Monoclinic TiNiPt3 from first principles

TiNiPt3 was derived from TaNi4 (I4/m) by replacing Ta by Ti, then replacing 75% of the Ni by Pt in an ordered pattern.

Structure relaxed by r2SCAN in a DFT program. Relaxed separately: PBEsol and the machine-learned potential SevenNet-l3i5.

Computing times, on virtual CPUs of a shared AMD EPYC server
Method | k-points | One run
r2SCAN | 11×11×11 | 3.5 min on 1 CPU
PBEsol | 11×11×11 | 2.1 min on 1 CPU
r2SCAN+rVV10 | 11×11×11 | 2.3 min on 1 CPU
SevenNet-l3i5 | n/a | under 1 s on 1 CPU
One run is the wall time to compute the 5-atom cell from scratch, at fixed geometry with those k-points, plus any analysis of its bands, orbitals and charges, which differs between methods.

The properties listed below are for a state with no moment on Ni. The density of states is a broadened average over interpolated bands, and can be 20% or more from the value at the Fermi level itself.

data_TiNiPt3
_symmetry_space_group_name_H-M 'Cm'
_symmetry_Int_Tables_number 8
_cell_length_a 8.612
_cell_length_b 3.843
_cell_length_c 6.028
_cell_angle_alpha 90
_cell_angle_beta 134.02
_cell_angle_gamma 90
loop_
_atom_site_label
_atom_site_fract_x
_atom_site_fract_y
_atom_site_fract_z
Pt1 0.1972 0 0.5844
Ni1 0.8092 0 0.4092
Pt2 0.5955 0 0.806
Pt3 0.3983 0 0.203
Ti1 0.9998 0 0.9974

At 0 K, r2SCAN finds no imaginary vibration at the zone centre. Its r2SCAN energy of mixing from TiNi4 and TiPt4 in the I4/m structure is −46 meV/atom.

Property | r2SCAN | PBEsol | SevenNet-l3i5
Formation energy (eV/atom) | −0.601 | −0.584 | −0.667
Volume per atom (Å³) | 14.35 | 14.10 | 14.65
Bulk modulus (GPa) | n/a | 249 | 219
Density of states within 0.4 eV of E_F (states/eV per atom) | 1.14 | 1.18 | n/a
Shear modulus (GPa) | n/a | 87 | 55
Debye temperature from elasticity (K) | n/a | 320 | 257

It has no band gap in r2SCAN, and the states at the Fermi level are mainly Pt d and Ni d.